Relaxed structures: CdHg2Se3

The amount of Sb in CdHg2Se3 was varied, by putting it in place of one Cd atom in cells of 36 and 24 atoms. In each cell the atoms and the lattice relaxed.

CdHg2Se3 (Cc), relaxed in optPBE-vdW (VASP):
{"group": "Cc", "cell": {"a": 7.687, "b": 13.316, "c": 7.693, "beta": 109.51}, "sites": [["Cd", "4a", 0.0001, 0.4167, 0.0003], ["Hg", "4a", 0.0003, 0.251, 0.5012], ["Hg", "4a", 0.0007, 0.0832, 0.0006], ["Se", "4a", 0.3727, 0.4162, 0.1245], ["Se", "4a", 0.3768, 0.2486, 0.625], ["Se", "4a", 0.3773, 0.0814, 0.1284]]}

CdHg2Se3 (Cc), relaxed in r2SCAN+D3(BJ) (our DFT code):
{"group": "Cc", "cell": {"a": 7.511, "b": 13.009, "c": 7.518, "beta": 109.52}, "sites": [["Cd", "4a", 0.0001, 0.4167, 0.9999], ["Hg", "4a", 0.4994, 0.2493, 0.9987], ["Hg", "4a", 0.4995, 0.4169, 0.4993], ["Se", "4a", 0.1232, 0.4181, 0.3725], ["Se", "4a", 0.1234, 0.2509, 0.8746], ["Se", "4a", 0.1265, 0.0838, 0.375]]}

Sb substituting for Cd in CdHg2Se3 (Cc), 16.7% Sb, relaxed in r2SCAN (our DFT code):
36
Lattice="-1.3249 -6.4864 -7.1599 -1.2255 6.5609 -7.2456 10.1137 0.1231 -7.175" pbc="T T T"
Hg 6.377 -1.075 -18.04
Se 5.038 1.116 -17.134
Hg 4.919 1.221 -14.468
Hg 5.122 -3.284 -14.38
Cd 1.268 -1.003 -14.411
Cd 8.781 -0.814 -14.384
Hg 8.839 -5.158 -14.095
Se 7.523 1.423 -13.652
Se 3.798 -1.039 -13.573
Se 0.053 1.171 -13.457
Se 3.752 3.398 -13.496
Se 7.592 5.653 -13.541
Se 7.56 -2.962 -13.357
Hg 3.575 -1.043 -10.932
Sb 7.787 0.866 -10.904
Hg 0.028 -3.073 -10.824
Cd -0.026 1.228 -10.796
Hg 3.863 3.227 -10.831
Cd 3.744 -5.375 -10.738
Hg 7.432 -3.169 -10.624
Se 6.519 3.07 -10.003
Se -1.29 3.423 -10.007
Se -1.27 -0.948 -9.863
Se 2.478 1.155 -9.881
Se 2.648 5.474 -9.909
Se 2.496 -3.217 -9.822
Se 6.075 -1.036 -9.724
Hg -1.151 3.461 -7.371
Hg 2.51 1.099 -7.208
Hg 2.418 -3.126 -7.127
Cd 6.271 -1 -7.061
Se 1.296 3.352 -6.326
Se 1.153 -0.972 -6.219
Se 5.014 1.172 -6.239
Hg 1.351 -0.945 -3.517
Se 0.125 1.255 -2.526

Sb substituting for Cd in CdHg2Se3 (Cc), 16.7% Sb, relaxed in PBEsol (our DFT code):
36
Lattice="-1.26 -6.5197 -7.1255 -1.2445 6.5289 -7.1367 10.0375 0.0181 -7.1223" pbc="T T T"
Hg 6.322 -1.024 -17.835
Se 4.999 1.1 -16.939
Cd 1.258 -1.076 -14.263
Hg 4.961 1.101 -14.281
Hg 8.794 -5.406 -14.153
Hg 5.03 -3.284 -14.162
Se 7.539 1.132 -13.503
Se 3.756 -1.084 -13.379
Se 3.767 3.286 -13.369
Se 7.525 5.457 -13.367
Se 7.55 -3.204 -13.344
Se 0.031 1.079 -13.344
Cd 3.753 -5.435 -10.693
Hg 7.562 -3.299 -10.68
Hg 0.031 -3.185 -10.712
Hg 3.663 -1.084 -10.723
Cd 0.015 1.099 -10.7
Sb 7.523 1.075 -10.686
Hg 3.713 3.282 -10.715
Se 2.517 -3.285 -9.783
Se -1.235 -1.047 -9.781
Se 2.499 1.108 -9.802
Se -1.224 3.261 -9.812
Se 6.259 3.33 -9.755
Se 2.525 5.472 -9.781
Se 6.194 -1.172 -9.722
Hg -1.174 3.338 -7.163
Hg 2.49 -3.258 -7.117
Cd -1.231 -1.09 -7.144
Cd 6.263 -1.077 -7.061
Hg 2.511 1.084 -7.142
Se 1.245 -1.077 -6.243
Se 5.011 1.074 -6.207
Se 1.297 3.281 -6.237
Hg 1.282 -1.116 -3.593
Se 0.081 1.111 -2.615

Sb substituting for Cd in CdHg2Se3 (Cc), 16.7% Sb, relaxed in optPBE-vdW (VASP):
36
Lattice="-1.3147 -6.6559 -7.3001 -1.2674 6.6957 -7.3448 10.3147 0.0607 -7.3076" pbc="T T T"
Hg 6.522 -1.032 -18.341
Se 5.133 1.141 -17.405
Cd 1.299 -1.072 -14.654
Hg 5.077 1.162 -14.671
Hg 5.22 -3.391 -14.558
Cd 9.006 -0.983 -14.626
Se 3.868 -1.112 -13.789
Se 7.726 1.278 -13.845
Se 7.73 5.66 -13.76
Se 0.057 1.131 -13.687
Se 3.862 3.409 -13.741
Se 7.76 -3.178 -13.646
Hg 3.704 -1.096 -11.081
Cd 3.848 -5.539 -10.957
Hg 0.035 -3.212 -10.993
Sb 7.785 1.073 -10.993
Cd 0.003 1.168 -10.981
Hg 3.825 3.348 -11.022
Hg 7.695 -3.299 -10.881
Se 2.549 1.148 -10.064
Se 6.505 3.322 -10.086
Se -1.275 3.386 -10.115
Se 2.626 5.615 -10.057
Se 2.579 -3.342 -10.03
Se -1.273 -1.026 -10.02
Se 6.29 -1.119 -9.948
Hg -1.171 3.47 -7.408
Hg 2.525 -3.282 -7.287
Hg 2.571 1.109 -7.33
Cd 6.42 -1.077 -7.232
Hg -1.267 -5.494 -7.135
Se 1.23 -1.066 -6.383
Se 5.139 1.119 -6.36
Se 1.344 3.391 -6.414
Hg 1.322 -1.076 -3.649
Se 0.082 1.198 -2.641

Sb substituting for Cd in CdHg2Se3 (Cc), 16.7% Sb, relaxed in r2SCAN+D3(BJ) (our DFT code):
36
Lattice="-1.3374 -6.4417 -7.1112 -1.2272 6.5069 -7.1901 10.0212 0.128 -7.0966" pbc="T T T"
Hg 6.28 -1.163 -17.888
Se 4.971 1.058 -16.997
Hg 4.778 1.235 -14.356
Hg 5.084 -3.278 -14.345
Cd 1.229 -1.015 -14.306
Cd 8.65 -0.773 -14.274
Hg 8.747 -5.073 -13.898
Se 3.748 -1.055 -13.487
Se 7.381 1.437 -13.526
Se 0.047 1.16 -13.352
Se 3.677 3.408 -13.381
Se 7.517 5.631 -13.416
Se 7.452 -2.9 -13.208
Hg 3.471 -1.031 -10.879
Sb 7.806 0.704 -10.873
Hg 0.002 -3.065 -10.741
Cd -0.062 1.247 -10.708
Hg 3.908 3.171 -10.732
Cd 3.694 -5.332 -10.644
Hg 7.287 -3.151 -10.479
Se 6.516 2.938 -9.954
Se -1.331 3.424 -9.945
Se -1.284 -0.935 -9.808
Se 2.43 1.159 -9.802
Se 2.649 5.404 -9.835
Se 2.455 -3.191 -9.723
Se 5.978 -0.986 -9.649
Hg -1.162 3.426 -7.324
Hg 2.484 1.066 -7.148
Hg 2.347 -3.055 -7.043
Cd 6.222 -0.96 -6.994
Se 1.266 3.317 -6.275
Se 4.961 1.194 -6.177
Se 1.085 -0.935 -6.127
Hg 1.366 -0.901 -3.423
Se 0.122 1.263 -2.454

Sb substituting for Cd in CdHg2Se3 (Cc), 16.7% Sb, relaxed in HSE06 (our DFT code):
36
Lattice="-1.269 -6.5225 -7.1615 -1.2096 6.6031 -7.2457 10.1457 0.0914 -7.232" pbc="T T T"
Hg 6.462 -0.961 -18.07
Se 5.11 1.166 -17.149
Hg 5.084 1.19 -14.468
Cd 1.335 -0.997 -14.424
Hg 8.886 -5.282 -14.255
Hg 5.139 -3.246 -14.312
Se 7.677 1.354 -13.703
Se 7.651 5.621 -13.573
Se 3.861 -1.013 -13.544
Se 0.077 1.171 -13.5
Se 3.837 3.353 -13.512
Se 7.647 -3.07 -13.446
Hg 3.727 -1.072 -10.864
Sb 7.659 1.072 -10.879
Cd 3.797 -5.411 -10.785
Hg 0.054 -3.118 -10.837
Cd 0.049 1.186 -10.828
Hg 3.789 3.307 -10.849
Hg 7.572 -3.224 -10.735
Se 6.458 3.283 -9.956
Se -1.21 3.385 -9.991
Se 2.536 -3.25 -9.873
Se -1.211 -0.981 -9.868
Se 2.557 1.143 -9.915
Se 2.613 5.541 -9.934
Se 6.211 -1.132 -9.749
Hg -1.12 3.467 -7.347
Hg 2.51 -3.217 -7.181
Cd -1.244 -1.005 -7.201
Hg 2.548 1.132 -7.236
Cd 6.303 -1.066 -7.087
Se 1.264 -1.019 -6.293
Se 5.069 1.145 -6.293
Se 1.337 3.362 -6.341
Hg 1.305 -1.035 -3.62
Se 0.041 1.2 -2.632

Sb substituting for Cd in CdHg2Se3 (Cc), 25% Sb, relaxed in r2SCAN (our DFT code):
24
Lattice="-7.5422 0.0688 0.2335 -3.8295 6.5127 -0.2061 -2.0596 0.7236 -14.3019" pbc="T T T"
Cd -9.842 5.932 -14.084
Se -7.258 5.863 -13.529
Se -7.329 1.623 -13.278
Se -11.055 3.784 -13.191
Hg -7.167 6.06 -10.871
Hg -3.484 3.783 -10.725
Cd -7.199 1.736 -10.615
Se -8.433 3.934 -9.804
Se -4.698 1.667 -9.715
Se -12.205 6.129 -9.73
Cd -4.569 6.278 -7.329
Hg -8.164 4.395 -7.233
Hg -4.489 2.104 -7.069
Se -9.446 2.105 -6.082
Se -5.805 4.208 -6.058
Se -9.613 6.333 -6.141
Sb -2.676 0.681 -4.006
Hg -10.119 5.214 -3.719
Hg -6.43 3.183 -3.377
Se -3.778 2.927 -2.865
Se -7.842 0.921 -2.613
Se -7.716 5.286 -2.432
Hg -3.926 2.906 -0.114
Hg -7.843 0.869 0.144

Sb substituting for Cd in CdHg2Se3 (Cc), 25% Sb, relaxed in PBEsol (our DFT code):
24
Lattice="-7.4439 0.0964 0.2763 -3.8048 6.4286 -0.2611 -1.9469 0.8996 -14.1106" pbc="T T T"
Cd -9.637 6.068 -13.969
Se -7.102 5.948 -13.358
Se -7.153 1.802 -13.096
Se -10.856 3.957 -13.04
Hg -7.019 6.196 -10.726
Cd -7.007 1.931 -10.461
Hg -10.819 4.05 -10.38
Se -8.256 4.096 -9.663
Se -4.539 1.879 -9.555
Se -11.972 6.293 -9.581
Hg -7.983 4.514 -7.116
Cd -11.86 6.531 -6.975
Hg -4.265 2.254 -6.923
Se -9.385 6.462 -5.972
Se -5.628 4.382 -5.924
Se -9.176 2.321 -5.79
Sb -2.749 0.508 -4.012
Hg -10.096 5.064 -3.713
Hg -6.489 2.931 -3.453
Se -3.855 2.814 -2.883
Se -7.818 0.781 -2.512
Se -7.66 5.122 -2.508
Hg -3.912 2.862 -0.213
Hg -7.76 0.857 0.189

Sb substituting for Cd in CdHg2Se3 (Cc), 25% Sb, relaxed in optPBE-vdW (VASP):
24
Lattice="-7.6679 0.068 0.2618 -3.8918 6.6122 -0.2331 -2.047 0.8134 -14.542" pbc="T T T"
Cd -9.982 6.063 -14.344
Se -7.354 5.986 -13.788
Se -7.432 1.676 -13.482
Se -11.19 3.891 -13.389
Hg -7.248 6.198 -11.089
Hg -3.524 3.89 -10.895
Cd -7.28 1.817 -10.783
Se -8.536 4.048 -9.965
Se -4.746 1.74 -9.861
Se -12.37 6.295 -9.883
Hg -8.222 4.584 -7.369
Hg -4.502 2.249 -7.177
Cd -12.257 6.55 -7.215
Se -9.721 6.525 -6.224
Se -9.542 2.226 -6.102
Se -5.842 4.4 -6.133
Sb -2.733 0.697 -4.108
Hg -10.296 5.258 -3.81
Hg -6.559 3.216 -3.416
Se -3.846 2.945 -2.913
Se -7.976 0.907 -2.654
Se -7.848 5.391 -2.496
Hg -3.994 2.88 -0.098
Hg -8.011 0.837 0.131

Sb substituting for Cd in CdHg2Se3 (Cc), 25% Sb, relaxed in r2SCAN+D3(BJ) (our DFT code):
24
Lattice="-7.4628 0.1078 0.2723 -3.8236 6.4861 -0.2548 -1.9623 0.8873 -14.1625" pbc="T T T"
Cd -9.684 6.133 -14.066
Hg -9.744 1.782 -13.771
Se -7.15 5.946 -13.408
Se -7.133 1.846 -13.184
Se -10.899 4.025 -13.07
Hg -7.106 6.202 -10.759
Hg -3.432 3.948 -10.644
Cd -7.016 1.952 -10.539
Se -8.306 4.084 -9.685
Se -12.033 6.349 -9.701
Se -4.57 1.85 -9.565
Hg -7.982 4.559 -7.131
Cd -11.906 6.584 -7.099
Hg -4.27 2.36 -6.924
Se -9.434 6.531 -6.07
Se -5.614 4.489 -5.978
Se -9.184 2.313 -5.86
Sb -2.687 0.481 -4.047
Hg -10.178 5.146 -3.852
Hg -6.51 2.896 -3.091
Se -3.862 2.843 -2.965
Se -7.723 5.156 -2.553
Se -7.9 0.718 -2.414
Hg -3.872 2.925 -0.311

Sb substituting for Cd in CdHg2Se3 (Cc), 25% Sb, relaxed in HSE06 (our DFT code):
24
Lattice="-7.5518 -0.0003 0.1517 -3.7747 6.5413 -0.1402 -2.2164 0.4692 -14.4091" pbc="T T T"
Hg -6.081 3.458 -14.411
Cd -9.917 5.675 -14.177
Se -7.322 5.709 -13.605
Se -7.408 1.376 -13.404
Se -11.15 3.521 -13.317
Hg -7.256 5.854 -10.935
Hg -3.583 3.612 -10.77
Cd -7.327 1.464 -10.725
Se -4.767 5.87 -9.968
Se -8.539 3.697 -9.94
Se -4.808 1.449 -9.843
Hg -8.383 3.996 -7.34
Cd -4.716 5.982 -7.306
Hg -4.714 1.631 -7.17
Se -2.105 1.756 -6.444
Se -5.968 3.824 -6.245
Se -9.756 5.985 -6.248
Sb -2.61 0.88 -3.897
Hg -6.355 3.319 -3.595
Hg -10.008 5.359 -3.624
Se -3.711 3.059 -2.807
Se -7.725 1.041 -2.679
Se -7.645 5.299 -2.404
Hg -7.735 0.891 0.102
